Relaxed structures: Pb5Se4Te

A uniaxial stress strained Pb5Se4Te along [001]. Positive strain is tensile. Indices refer to the conventional cell of the ordered crystal (C2/m). On the cubic axes of the simpler crystal in which Se and Te aren't told apart, [001] is of the type <111>. The atoms and the rest of the lattice relaxed, so that the only stress is the imposed one.

Pb5Se4Te (C2/m), relaxed in HSE06 (our DFT code):
{"group": "C2/m", "cell": {"a": 14.627, "b": 4.411, "c": 10.817, "beta": 119.5}, "sites": [["Pb", "2a", 0, 0, 0], ["Pb", "4i", 0.1051, 0.5, 0.3922], ["Pb", "4i", 0.2038, 0, 0.8085], ["Se", "4i", 0.0955, 0.5, 0.896], ["Se", "4i", 0.2029, 0, 0.2948], ["Te", "2c", 0, 0, 0.5]]}

Pb5Se4Te (C2/m), relaxed in BLYP (VASP):
{"group": "C2/m", "cell": {"a": 15.081, "b": 4.548, "c": 11.156, "beta": 119.48}, "sites": [["Pb", "2a", 0, 0, 0], ["Pb", "4i", 0.104, 0.5, 0.3909], ["Pb", "4i", 0.2041, 0, 0.8078], ["Se", "4i", 0.0963, 0.5, 0.8971], ["Se", "4i", 0.2021, 0, 0.2948], ["Te", "2c", 0, 0, 0.5]]}

Pb5Se4Te (C2/m), relaxed in HISS (our DFT code):
{"group": "C2/m", "cell": {"a": 14.58, "b": 4.397, "c": 10.784, "beta": 119.5}, "sites": [["Pb", "2a", 0, 0, 0], ["Pb", "4i", 0.1048, 0.5, 0.3917], ["Pb", "4i", 0.2038, 0, 0.8081], ["Se", "4i", 0.0954, 0.5, 0.8959], ["Se", "4i", 0.2028, 0, 0.2946], ["Te", "2c", 0, 0, 0.5]]}

Pb5Se4Te (C2/m), relaxed in LDA (CP2K):
{"group": "C2/m", "cell": {"a": 14.235, "b": 4.296, "c": 10.522, "beta": 119.47}, "sites": [["Pb", "2a", 0, 0, 0], ["Pb", "4i", 0.1064, 0.5, 0.3932], ["Pb", "4i", 0.2037, 0, 0.8098], ["Se", "4i", 0.095, 0.5, 0.8955], ["Se", "4i", 0.2037, 0, 0.2947], ["Te", "2c", 0, 0, 0.5]]}

Pb5Se4Te (C2/m), -0.75% uniaxial strain along [001], relaxed in HSE06 (our DFT code):
{"group": "C2/m", "cell": {"a": 14.63, "b": 4.422, "c": 10.735, "beta": 119.25}, "sites": [["Pb", "2a", 0, 0, 0], ["Pb", "4i", 0.1053, 0.5, 0.3925], ["Pb", "4i", 0.2037, 0, 0.8087], ["Se", "4i", 0.0955, 0.5, 0.8961], ["Se", "4i", 0.2031, 0, 0.2949], ["Te", "2c", 0, 0, 0.5]]}

Pb5Se4Te (C2/m), -0.75% uniaxial strain along [001], relaxed in PBEsol (our DFT code):
{"group": "C2/m", "cell": {"a": 14.465, "b": 4.374, "c": 10.607, "beta": 119.23}, "sites": [["Pb", "2a", 0, 0, 0], ["Pb", "4i", 0.1066, 0.5, 0.3937], ["Pb", "4i", 0.2036, 0, 0.81], ["Se", "4i", 0.0951, 0.5, 0.8956], ["Se", "4i", 0.2038, 0, 0.2949], ["Te", "2c", 0, 0, 0.5]]}

Pb5Se4Te (C2/m), -0.75% uniaxial strain along [001], relaxed in r2SCAN (our DFT code):
{"group": "C2/m", "cell": {"a": 14.646, "b": 4.43, "c": 10.748, "beta": 119.24}, "sites": [["Pb", "2a", 0, 0, 0], ["Pb", "4i", 0.1056, 0.5, 0.3926], ["Pb", "4i", 0.2037, 0, 0.809], ["Se", "4i", 0.0954, 0.5, 0.8961], ["Se", "4i", 0.2031, 0, 0.2947], ["Te", "2c", 0, 0, 0.5]]}

Pb5Se4Te (C2/m), -0.75% uniaxial strain along [001], relaxed in HISS (our DFT code):
{"group": "C2/m", "cell": {"a": 14.583, "b": 4.408, "c": 10.703, "beta": 119.26}, "sites": [["Pb", "2a", 0, 0, 0], ["Pb", "4i", 0.105, 0.5, 0.3921], ["Pb", "4i", 0.2038, 0, 0.8084], ["Se", "4i", 0.0954, 0.5, 0.896], ["Se", "4i", 0.2029, 0, 0.2948], ["Te", "2c", 0, 0, 0.5]]}

Pb5Se4Te (C2/m), -0.75% uniaxial strain along [001], relaxed in LDA (CP2K):
{"group": "C2/m", "cell": {"a": 14.239, "b": 4.307, "c": 10.442, "beta": 119.23}, "sites": [["Pb", "2a", 0, 0, 0], ["Pb", "4i", 0.1065, 0.5, 0.3933], ["Pb", "4i", 0.2037, 0, 0.81], ["Se", "4i", 0.0949, 0.5, 0.8955], ["Se", "4i", 0.2039, 0, 0.2948], ["Te", "2c", 0, 0, 0.5]]}

Pb5Se4Te (C2/m), +0.75% uniaxial strain along [001], relaxed in HSE06 (our DFT code):
{"group": "C2/m", "cell": {"a": 14.624, "b": 4.401, "c": 10.897, "beta": 119.73}, "sites": [["Pb", "2a", 0, 0, 0], ["Pb", "4i", 0.1049, 0.5, 0.3918], ["Pb", "4i", 0.2038, 0, 0.8083], ["Se", "4i", 0.0956, 0.5, 0.8959], ["Se", "4i", 0.2027, 0, 0.2947], ["Te", "2c", 0, 0, 0.5]]}

Pb5Se4Te (C2/m), +0.75% uniaxial strain along [001], relaxed in PBEsol (our DFT code):
{"group": "C2/m", "cell": {"a": 14.457, "b": 4.352, "c": 10.768, "beta": 119.72}, "sites": [["Pb", "2a", 0, 0, 0], ["Pb", "4i", 0.1063, 0.5, 0.3934], ["Pb", "4i", 0.2036, 0, 0.8096], ["Se", "4i", 0.0952, 0.5, 0.8955], ["Se", "4i", 0.2035, 0, 0.2948], ["Te", "2c", 0, 0, 0.5]]}

Pb5Se4Te (C2/m), +0.75% uniaxial strain along [001], relaxed in r2SCAN (our DFT code):
{"group": "C2/m", "cell": {"a": 14.639, "b": 4.408, "c": 10.91, "beta": 119.72}, "sites": [["Pb", "2a", 0, 0, 0], ["Pb", "4i", 0.1052, 0.5, 0.392], ["Pb", "4i", 0.2038, 0, 0.8086], ["Se", "4i", 0.0955, 0.5, 0.896], ["Se", "4i", 0.2028, 0, 0.2945], ["Te", "2c", 0, 0, 0.5]]}

Pb5Se4Te (C2/m), +0.75% uniaxial strain along [001], relaxed in HISS (our DFT code):
{"group": "C2/m", "cell": {"a": 14.577, "b": 4.387, "c": 10.864, "beta": 119.73}, "sites": [["Pb", "2a", 0, 0, 0], ["Pb", "4i", 0.1045, 0.5, 0.3913], ["Pb", "4i", 0.2038, 0, 0.8079], ["Se", "4i", 0.0955, 0.5, 0.8958], ["Se", "4i", 0.2026, 0, 0.2944], ["Te", "2c", 0, 0, 0.5]]}

Pb5Se4Te (C2/m), +0.75% uniaxial strain along [001], relaxed in LDA (CP2K):
{"group": "C2/m", "cell": {"a": 14.232, "b": 4.285, "c": 10.6, "beta": 119.71}, "sites": [["Pb", "2a", 0, 0, 0], ["Pb", "4i", 0.1063, 0.5, 0.393], ["Pb", "4i", 0.2037, 0, 0.8096], ["Se", "4i", 0.0951, 0.5, 0.8954], ["Se", "4i", 0.2035, 0, 0.2946], ["Te", "2c", 0, 0, 0.5]]}

Pb5Se4Te (C2/m), +1.5% uniaxial strain along [001], relaxed in HSE06 (our DFT code):
{"group": "C2/m", "cell": {"a": 14.622, "b": 4.39, "c": 10.978, "beta": 119.96}, "sites": [["Pb", "2a", 0, 0, 0], ["Pb", "4i", 0.1047, 0.5, 0.3914], ["Pb", "4i", 0.2038, 0, 0.808], ["Se", "4i", 0.0956, 0.5, 0.8959], ["Se", "4i", 0.2026, 0, 0.2945], ["Te", "2c", 0, 0, 0.5]]}

Pb5Se4Te (C2/m), +1.5% uniaxial strain along [001], relaxed in PBEsol (our DFT code):
{"group": "C2/m", "cell": {"a": 14.454, "b": 4.341, "c": 10.848, "beta": 119.96}, "sites": [["Pb", "2a", 0, 0, 0], ["Pb", "4i", 0.1062, 0.5, 0.3932], ["Pb", "4i", 0.2037, 0, 0.8094], ["Se", "4i", 0.0952, 0.5, 0.8955], ["Se", "4i", 0.2033, 0, 0.2947], ["Te", "2c", 0, 0, 0.5]]}

Pb5Se4Te (C2/m), +1.5% uniaxial strain along [001], relaxed in r2SCAN (our DFT code):
{"group": "C2/m", "cell": {"a": 14.636, "b": 4.397, "c": 10.991, "beta": 119.95}, "sites": [["Pb", "2a", 0, 0, 0], ["Pb", "4i", 0.105, 0.5, 0.3916], ["Pb", "4i", 0.2038, 0, 0.8083], ["Se", "4i", 0.0955, 0.5, 0.8959], ["Se", "4i", 0.2026, 0, 0.2943], ["Te", "2c", 0, 0, 0.5]]}

Pb5Se4Te (C2/m), +1.5% uniaxial strain along [001], relaxed in BLYP (VASP):
{"group": "C2/m", "cell": {"a": 15.081, "b": 4.528, "c": 11.324, "beta": 119.94}, "sites": [["Pb", "2a", 0, 0, 0], ["Pb", "4i", 0.1034, 0.5, 0.3896], ["Pb", "4i", 0.2041, 0, 0.8072], ["Se", "4i", 0.0964, 0.5, 0.8969], ["Se", "4i", 0.2017, 0, 0.2943], ["Te", "2c", 0, 0, 0.5]]}

Pb5Se4Te (C2/m), +1.5% uniaxial strain along [001], relaxed in HISS (our DFT code):
{"group": "C2/m", "cell": {"a": 14.576, "b": 4.377, "c": 10.945, "beta": 119.96}, "sites": [["Pb", "2a", 0, 0, 0], ["Pb", "4i", 0.1044, 0.5, 0.3909], ["Pb", "4i", 0.2038, 0, 0.8076], ["Se", "4i", 0.0955, 0.5, 0.8958], ["Se", "4i", 0.2024, 0, 0.2943], ["Te", "2c", 0, 0, 0.5]]}

Pb5Se4Te (C2/m), +1.5% uniaxial strain along [001], relaxed in LDA (CP2K):
{"group": "C2/m", "cell": {"a": 14.229, "b": 4.274, "c": 10.678, "beta": 119.96}, "sites": [["Pb", "2a", 0, 0, 0], ["Pb", "4i", 0.1061, 0.5, 0.3928], ["Pb", "4i", 0.2038, 0, 0.8095], ["Se", "4i", 0.0951, 0.5, 0.8953], ["Se", "4i", 0.2034, 0, 0.2945], ["Te", "2c", 0, 0, 0.5]]}

Pb5Se4Te (C2/m), +1.5% uniaxial strain along [001], other dimensions held, relaxed in HSE06 (our DFT code):
{"group": "C2/m", "cell": {"a": 14.679, "b": 4.411, "c": 10.978, "beta": 119.86}, "sites": [["Pb", "2a", 0, 0, 0], ["Pb", "4i", 0.1044, 0.5, 0.3911], ["Pb", "4i", 0.2039, 0, 0.8078], ["Se", "4i", 0.0957, 0.5, 0.896], ["Se", "4i", 0.2025, 0, 0.2945], ["Te", "2c", 0, 0, 0.5]]}

Pb5Se4Te (C2/m), +1.5% uniaxial strain along [001], other dimensions held, relaxed in PBEsol (our DFT code):
{"group": "C2/m", "cell": {"a": 14.514, "b": 4.363, "c": 10.848, "beta": 119.85}, "sites": [["Pb", "2a", 0, 0, 0], ["Pb", "4i", 0.106, 0.5, 0.393], ["Pb", "4i", 0.2037, 0, 0.8092], ["Se", "4i", 0.0954, 0.5, 0.8957], ["Se", "4i", 0.2033, 0, 0.2948], ["Te", "2c", 0, 0, 0.5]]}

Pb5Se4Te (C2/m), +1.5% uniaxial strain along [001], other dimensions held, relaxed in r2SCAN (our DFT code):
{"group": "C2/m", "cell": {"a": 14.696, "b": 4.419, "c": 10.991, "beta": 119.84}, "sites": [["Pb", "2a", 0, 0, 0], ["Pb", "4i", 0.1048, 0.5, 0.3913], ["Pb", "4i", 0.2039, 0, 0.8082], ["Se", "4i", 0.0956, 0.5, 0.896], ["Se", "4i", 0.2025, 0, 0.2943], ["Te", "2c", 0, 0, 0.5]]}

Pb5Se4Te (C2/m), +1.5% uniaxial strain along [001], other dimensions held, relaxed in HISS (our DFT code):
{"group": "C2/m", "cell": {"a": 14.632, "b": 4.398, "c": 10.945, "beta": 119.86}, "sites": [["Pb", "2a", 0, 0, 0], ["Pb", "4i", 0.1041, 0.5, 0.3906], ["Pb", "4i", 0.2039, 0, 0.8075], ["Se", "4i", 0.0956, 0.5, 0.8959], ["Se", "4i", 0.2023, 0, 0.2942], ["Te", "2c", 0, 0, 0.5]]}

Pb5Se4Te (C2/m), +1.5% uniaxial strain along [001], other dimensions held, relaxed in LDA (CP2K):
{"group": "C2/m", "cell": {"a": 14.287, "b": 4.295, "c": 10.678, "beta": 119.83}, "sites": [["Pb", "2a", 0, 0, 0], ["Pb", "4i", 0.106, 0.5, 0.3926], ["Pb", "4i", 0.2038, 0, 0.8093], ["Se", "4i", 0.0952, 0.5, 0.8955], ["Se", "4i", 0.2033, 0, 0.2946], ["Te", "2c", 0, 0, 0.5]]}
